Relaxed structures: EuCo2Al9

A uniaxial stress strained EuCo2Al9 along [1-100]. Positive strain is tensile. The atoms and the rest of the lattice relaxed, so that the only stress is the imposed one.

EuCo2Al9 (P6/mmm), +1.5% uniaxial strain along [1-100], spin-polarized, relaxed in PBE (VASP):
{"group": "Cmmm", "cell": {"a": 7.842, "b": 13.848, "c": 3.866}, "sites": [["Al", "2b", 0, 0.5, 0], ["Al", "4e", 0.25, 0.25, 0], ["Al", "4j", 0, 0.2139, 0.5], ["Al", "8q", 0.1821, 0.3935, 0.5], ["Co", "4i", 0, 0.3346, 0], ["Eu", "2a", 0, 0, 0]]}

EuCo2Al9 (P6/mmm), +3% uniaxial strain along [1-100], spin-polarized, relaxed in PBE (VASP):
{"group": "Cmmm", "cell": {"a": 7.809, "b": 14.052, "c": 3.855}, "sites": [["Al", "2b", 0, 0.5, 0], ["Al", "4e", 0.25, 0.25, 0], ["Al", "4j", 0, 0.2151, 0.5], ["Al", "8q", 0.183, 0.3931, 0.5], ["Co", "4i", 0, 0.3357, 0], ["Eu", "2a", 0, 0, 0]]}

EuCo2Al9 (P6/mmm), +4.5% uniaxial strain along [1-100], spin-polarized, relaxed in PBE (VASP):
{"group": "Cmmm", "cell": {"a": 7.777, "b": 14.257, "c": 3.845}, "sites": [["Al", "2b", 0, 0.5, 0], ["Al", "4e", 0.25, 0.25, 0], ["Al", "4j", 0, 0.2164, 0.5], ["Al", "8q", 0.1839, 0.3926, 0.5], ["Co", "4i", 0, 0.3367, 0], ["Eu", "2a", 0, 0, 0]]}

EuCo2Al9 (P6/mmm), +4.5% uniaxial strain along [1-100], other dimensions held, spin-polarized, relaxed in PBE (VASP):
{"group": "Cmmm", "cell": {"a": 7.877, "b": 14.257, "c": 3.878}, "sites": [["Al", "2b", 0, 0.5, 0], ["Al", "4e", 0.25, 0.25, 0], ["Al", "4j", 0, 0.2164, 0.5], ["Al", "8q", 0.1819, 0.3923, 0.5], ["Co", "4i", 0, 0.336, 0], ["Eu", "2a", 0, 0, 0]]}
